AuCu6 (R-3m)

The starting structure is that of Cu (Fm-3m), with 1/7 of the Cu replaced by Au in one ordered arrangement.

The geometry is from PBEsol (Quantum ESPRESSO, 45 Ry cutoff) under symmetry constraints. Values from the machine-learned potential PET-OMat-S follow a separate relaxation.

Computing times, on virtual CPUs of a shared server
Method | k-points | One run
PBEsol (Quantum ESPRESSO) | 15×15×15 | 10 min on 16 CPUs
PET-OMat-S | n/a | under 1 s on 1 CPU
One run is the wall time to compute the 7-atom cell from scratch, at fixed geometry with those k-points, plus any analysis of its bands, orbitals and charges, which differs between methods.

The density of states is a broadened average over interpolated bands, and can be 20% or more from the value at the Fermi level itself. The k-mesh alone can make changes of about 3% in the density of states, so its trend here is hardly resolved.

Formation energy (eV/atom): PBEsol gives 0.061, PET-OMat-S gives 0.052
Volume per atom (Å³): PBEsol gives 12.38, PET-OMat-S gives 12.97
Bulk modulus (GPa): PET-OMat-S gives 140
Density of states at E_F (states/eV per atom): PBEsol gives 0.30

It has no band gap in PBEsol, and the states at the Fermi level are mainly Cu d and Cu p. The tight-binding model GFN1-xTB disagrees on the volume per atom, giving 14.90 Å³.

At 0 K, PET-OMat-S finds no imaginary vibration at the zone centre. In PBEsol it is unstable against its elements.

data_AuCu6
_symmetry_space_group_name_H-M 'R-3m'
_symmetry_Int_Tables_number 166
_cell_length_a 2.631
_cell_length_b 2.631
_cell_length_c 43.363
_cell_angle_alpha 90
_cell_angle_beta 90
_cell_angle_gamma 120
loop_
_atom_site_label
_atom_site_fract_x
_atom_site_fract_y
_atom_site_fract_z
Cu1 0 0 0.3561
Cu2 0 0 0.0687
Cu3 0 0 0.2191
Au1 0 0 0.5